Relaxed structures: Ni2Ge3O8

Films of Ni2Ge3O8 with (110) faces were cut to different thicknesses. Each has the bulk's composition, and bare surfaces. Indices refer to the conventional cell of the ordered crystal (C2/m). The in-plane lattice was held at the bulk's, and all atoms relaxed.

Ni2Ge3O8 (C2/m), spin-polarized, relaxed in r2SCAN+rVV10:
{"group": "C2/m", "cell": {"a": 9.47, "b": 5.695, "c": 4.878, "beta": 96.72}, "sites": [["Ge", "2a", 0, 0, 0], ["Ge", "4h", 0, 0.2592, 0.5], ["Ni", "4i", 0.2105, 0.5, 0.0539], ["O", "4i", 0.102, 0, 0.3495], ["O", "4i", 0.1073, 0.5, 0.3787], ["O", "8j", 0.1162, 0.2274, 0.8501]]}

The (110) surface of Ni2Ge3O8 (C2/m), 4.9 Å film, spin-polarized, relaxed in HSE06:
13
Lattice="4.8861 -0.0651 0 -0.5978 5.5635 0 0 0 16.8219" pbc="T T F"
O 3.003 0.685 6.472
O 3.907 3.267 6.82
Ni 3.908 5.296 7.099
Ge 2.5 2.101 7.287
O 0.758 1.37 7.785
O 1.567 3.739 7.792
Ge -0.039 3 8.411
O 3.24 2.196 9.03
O 4.05 4.566 9.037
Ge 2.307 3.835 9.535
Ni 0.899 0.639 9.723
O 0.9 2.668 10.002
O 1.805 5.25 10.35

The (110) surface of Ni2Ge3O8 (C2/m), 4.9 Å film, spin-polarized, relaxed in PBEsol:
13
Lattice="4.9122 0 0 -0.5275 5.4942 0 0 0 16.8219" pbc="T T F"
O 3.084 0.677 6.452
O 3.973 3.317 6.801
Ni 4.034 5.3 7.147
Ge 2.567 2.123 7.262
O 0.788 1.338 7.766
O 1.606 3.752 7.793
Ge 0 2.967 8.411
O 3.306 2.181 9.029
O 4.124 4.596 9.055
Ge 2.345 3.811 9.56
Ni 0.878 0.634 9.675
O 0.939 2.616 10.021
O 1.828 5.257 10.37

The (110) surface of Ni2Ge3O8 (C2/m), 4.9 Å film, spin-polarized, relaxed in r2SCAN:
13
Lattice="4.8899 -0.0269 0 -0.5552 5.5297 0 0 0 16.8219" pbc="T T F"
O 3.037 0.683 6.461
O 3.937 3.286 6.809
Ni 3.992 5.297 7.104
Ge 2.531 2.107 7.276
O 0.781 1.357 7.78
O 1.584 3.749 7.795
Ge -0.016 2.984 8.411
O 3.273 2.192 9.027
O 4.076 4.584 9.042
Ge 2.327 3.835 9.546
Ni 0.866 0.645 9.718
O 0.921 2.655 10.012
O 1.82 5.259 10.361

The (110) surface of Ni2Ge3O8 (C2/m), 4.9 Å film, spin-polarized, relaxed in r2SCAN+rVV10:
13
Lattice="4.8776 -0.0139 0 -0.5393 5.4994 0 0 0 16.8219" pbc="T T F"
O 3.034 0.679 6.453
O 3.937 3.277 6.808
Ni 4.01 5.279 7.099
Ge 2.532 2.1 7.274
O 0.789 1.348 7.781
O 1.587 3.742 7.797
Ge -0.008 2.969 8.411
O 3.274 2.181 9.025
O 4.071 4.575 9.041
Ge 2.329 3.824 9.548
Ni 0.851 0.645 9.723
O 0.923 2.646 10.014
O 1.827 5.244 10.369

The (110) surface of Ni2Ge3O8 (C2/m), 9.8 Å film, spin-polarized, relaxed in HSE06:
26
Lattice="4.8861 -0.0651 0 -0.5978 5.5635 0 0 0 21.7002" pbc="T T F"
O 2.946 0.701 6.437
O 3.875 3.274 6.794
Ni 3.835 5.314 7.079
Ge 2.467 2.094 7.305
O 0.728 1.398 7.797
O 1.584 3.73 7.908
Ge -0.054 3.036 8.355
O 3.259 2.131 9.008
O 3.974 4.571 8.976
Ge 2.388 3.724 9.704
Ni 0.568 0.656 9.822
O 0.803 2.725 10.065
O 1.669 5.313 10.303
O 3.098 3.623 11.397
O 4.563 0.648 11.635
Ni -0.088 2.782 11.878
Ge 2.38 5.212 11.996
O 2.106 1.241 12.692
O 0.793 4.364 12.724
Ge 0.534 0.402 13.345
O 3.184 5.206 13.792
O 4.638 1.974 13.903
Ge 2.899 1.278 14.395
Ni 0.933 3.621 14.622
O 1.49 0.098 14.906
O 2.419 2.671 15.263

The (110) surface of Ni2Ge3O8 (C2/m), 9.8 Å film, spin-polarized, relaxed in PBEsol:
26
Lattice="4.9122 0 0 -0.5275 5.4942 0 0 0 21.7002" pbc="T T F"
O 3.079 0.657 6.418
O 3.977 3.29 6.783
Ni 4.022 5.297 7.13
Ge 2.57 2.073 7.285
O 0.814 1.333 7.789
O 1.661 3.71 7.908
Ge 0.023 2.971 8.356
O 3.363 2.091 9.015
O 4.073 4.576 8.994
Ge 2.463 3.69 9.707
Ni 0.54 0.65 9.824
O 0.872 2.67 10.089
O 1.722 5.295 10.291
O 3.19 3.605 11.409
O 4.568 0.736 11.611
Ni -0.013 2.755 11.876
Ge 2.449 5.21 11.994
O 2.077 1.315 12.685
O 0.839 4.324 12.706
Ge 0.504 0.435 13.344
O 3.252 5.19 13.792
O 4.626 2.073 13.911
Ge 2.87 1.333 14.415
Ni 0.89 3.603 14.57
O 1.462 0.115 14.917
O 2.36 2.749 15.282

The (110) surface of Ni2Ge3O8 (C2/m), 9.8 Å film, spin-polarized, relaxed in r2SCAN:
26
Lattice="4.8899 -0.0269 0 -0.5552 5.5297 0 0 0 21.7002" pbc="T T F"
O 3.007 0.68 6.428
O 3.929 3.274 6.788
Ni 3.949 5.302 7.086
Ge 2.519 2.079 7.297
O 0.779 1.366 7.798
O 1.624 3.72 7.908
Ge -0.009 3.003 8.358
O 3.314 2.113 9.012
O 4.018 4.574 8.983
Ge 2.428 3.712 9.706
Ni 0.548 0.654 9.822
O 0.845 2.703 10.075
O 1.699 5.306 10.298
O 3.142 3.62 11.402
O 4.551 0.693 11.626
Ni -0.041 2.769 11.878
Ge 2.413 5.214 11.995
O 2.082 1.283 12.689
O 0.823 4.352 12.717
Ge 0.515 0.42 13.342
O 3.217 5.206 13.792
O 4.617 2.031 13.902
Ge 2.877 1.317 14.403
Ni 0.892 3.624 14.614
O 1.468 0.122 14.912
O 2.389 2.716 15.272

The (110) surface of Ni2Ge3O8 (C2/m), 9.8 Å film, spin-polarized, relaxed in r2SCAN+rVV10:
26
Lattice="4.8776 -0.0139 0 -0.5393 5.4994 0 0 0 21.7002" pbc="T T F"
O 3.011 0.666 6.427
O 3.938 3.255 6.793
Ni 3.978 5.276 7.086
Ge 2.529 2.062 7.301
O 0.795 1.346 7.805
O 1.635 3.703 7.912
Ge 0.007 2.979 8.364
O 3.324 2.093 9.017
O 4.02 4.555 8.987
Ge 2.436 3.695 9.708
Ni 0.538 0.65 9.824
O 0.858 2.687 10.078
O 1.705 5.287 10.296
O 3.147 3.605 11.404
O 4.533 0.705 11.622
Ni -0.024 2.756 11.876
Ge 2.416 5.197 11.992
O 2.067 1.299 12.683
O 0.833 4.337 12.713
Ge 0.507 0.427 13.336
O 3.217 5.189 13.788
O 4.597 2.047 13.895
Ge 2.863 1.33 14.399
Ni 0.874 3.616 14.614
O 1.454 0.137 14.908
O 2.381 2.727 15.274

The (110) surface of Ni2Ge3O8 (C2/m), 14.6 Å film, spin-polarized, relaxed in HSE06:
39
Lattice="4.8861 -0.0651 0 -0.5978 5.5635 0 0 0 26.5785" pbc="T T F"
O 2.911 0.742 6.431
O 3.838 3.317 6.789
Ni 3.8 5.355 7.073
Ge 2.431 2.136 7.298
O 0.693 1.441 7.79
O 1.545 3.775 7.908
Ge -0.093 3.076 8.352
O 3.22 2.172 8.999
O 3.938 4.612 8.972
Ge 2.348 3.767 9.699
Ni 0.544 0.691 9.814
O 0.763 2.763 10.06
O 1.638 5.35 10.325
O 3.054 3.635 11.387
O 4.542 0.661 11.62
Ni -0.139 2.815 11.868
Ge 2.352 5.213 12.024
O 0.764 4.386 12.745
O 2.125 1.221 12.799
Ge 0.519 0.437 13.289
O 4.562 1.987 13.833
O 3.201 5.152 13.779
Ge 2.974 1.16 14.554
Ni 0.579 3.622 14.71
O 1.382 0.148 14.958
O 2.272 2.738 15.191
O 3.688 1.023 16.253
O -0.323 3.675 16.519
Ni 0.494 0.184 16.765
Ge 2.978 2.606 16.88
O 1.389 1.761 17.606
O 2.107 4.201 17.579
Ge 0.533 3.362 18.226
O 3.782 2.598 18.671
O -0.253 4.997 18.788
Ge 2.896 4.237 19.28
Ni 1.526 1.018 19.506
O 1.488 3.056 19.79
O 3.013 0.068 20.147

The (110) surface of Ni2Ge3O8 (C2/m), 14.6 Å film, spin-polarized, relaxed in PBEsol:
39
Lattice="4.9122 0 0 -0.5275 5.4942 0 0 0 26.5785" pbc="T T F"
O 3.079 0.657 6.416
O 3.976 3.289 6.783
Ni 4.018 5.297 7.131
Ge 2.569 2.073 7.284
O 0.814 1.331 7.791
O 1.657 3.711 7.91
Ge 0.021 2.968 8.358
O 3.359 2.089 9.012
O 4.073 4.574 8.995
Ge 2.46 3.69 9.706
Ni 0.551 0.644 9.821
O 0.869 2.669 10.091
O 1.726 5.288 10.317
O 3.182 3.575 11.406
O 4.578 0.708 11.602
Ni -0.023 2.758 11.873
Ge 2.453 5.167 12.026
O 2.132 1.258 12.784
O 0.858 4.309 12.752
Ge 0.528 0.439 13.289
O 4.582 2.064 13.827
O 3.308 5.114 13.795
Ge 2.987 1.206 14.553
Ni 0.55 3.615 14.705
O 1.39 0.17 14.977
O 2.258 2.797 15.173
O 3.714 1.084 16.262
O -0.342 3.704 16.488
Ni 0.504 0.234 16.757
Ge 2.98 2.683 16.873
O 1.367 1.799 17.583
O 2.08 4.284 17.567
Ge 0.507 3.405 18.221
O 3.782 2.661 18.669
O -0.287 5.041 18.787
Ge 2.871 4.3 19.295
Ni 1.421 1.076 19.447
O 1.463 3.084 19.795
O 2.889 0.221 20.163

The (110) surface of Ni2Ge3O8 (C2/m), 14.6 Å film, spin-polarized, relaxed in r2SCAN:
39
Lattice="4.8899 -0.0269 0 -0.5552 5.5297 0 0 0 26.5785" pbc="T T F"
O 2.992 0.7 6.423
O 3.912 3.295 6.784
Ni 3.934 5.322 7.082
Ge 2.504 2.099 7.292
O 0.765 1.386 7.793
O 1.606 3.743 7.908
Ge -0.026 3.021 8.356
O 3.296 2.132 9.004
O 4.003 4.592 8.98
Ge 2.409 3.734 9.702
Ni 0.545 0.668 9.816
O 0.827 2.721 10.072
O 1.689 5.321 10.321
O 3.119 3.611 11.394
O 4.55 0.685 11.614
Ni -0.068 2.786 11.871
Ge 2.406 5.193 12.024
O 0.82 4.354 12.747
O 2.122 1.243 12.79
Ge 0.523 0.439 13.289
O 4.56 2.026 13.832
O 3.258 5.137 13.788
Ge 2.974 1.188 14.555
Ni 0.558 3.622 14.707
O 1.386 0.165 14.965
O 2.261 2.77 15.184
O 3.692 1.059 16.258
O -0.337 3.687 16.507
Ni 0.501 0.21 16.763
Ge 2.971 2.647 16.876
O 1.377 1.789 17.598
O 2.084 4.249 17.574
Ge 0.517 3.387 18.223
O 3.775 2.637 18.671
O -0.274 5.022 18.786
Ge 2.877 4.281 19.286
Ni 1.447 1.059 19.497
O 1.468 3.086 19.794
O 2.944 0.151 20.156

The (110) surface of Ni2Ge3O8 (C2/m), 14.6 Å film, spin-polarized, relaxed in r2SCAN+rVV10:
39
Lattice="4.8776 -0.0139 0 -0.5393 5.4994 0 0 0 26.5785" pbc="T T F"
O 3.003 0.675 6.428
O 3.928 3.264 6.795
Ni 3.968 5.283 7.09
Ge 2.521 2.071 7.303
O 0.788 1.354 7.807
O 1.624 3.714 7.918
Ge -0.003 2.985 8.369
O 3.313 2.1 9.017
O 4.012 4.562 8.991
Ge 2.425 3.704 9.711
Ni 0.542 0.653 9.824
O 0.848 2.693 10.082
O 1.703 5.291 10.325
O 3.132 3.585 11.403
O 4.539 0.688 11.616
Ni -0.043 2.764 11.875
Ge 2.417 5.167 12.027
O 0.838 4.328 12.749
O 2.116 1.25 12.786
Ge 0.523 0.438 13.289
O 4.546 2.033 13.83
O 3.267 5.111 13.793
Ge 2.966 1.195 14.552
Ni 0.549 3.612 14.703
O 1.384 0.174 14.962
O 2.252 2.776 15.176
O 3.681 1.07 16.254
O -0.342 3.682 16.496
Ni 0.503 0.223 16.755
Ge 2.958 2.657 16.867
O 1.372 1.799 17.587
O 2.07 4.261 17.561
Ge 0.509 3.39 18.21
O 3.759 2.648 18.661
O -0.282 5.021 18.771
Ge 2.863 4.291 19.275
Ni 1.415 1.078 19.488
O 1.455 3.097 19.783
O 2.919 0.187 20.151
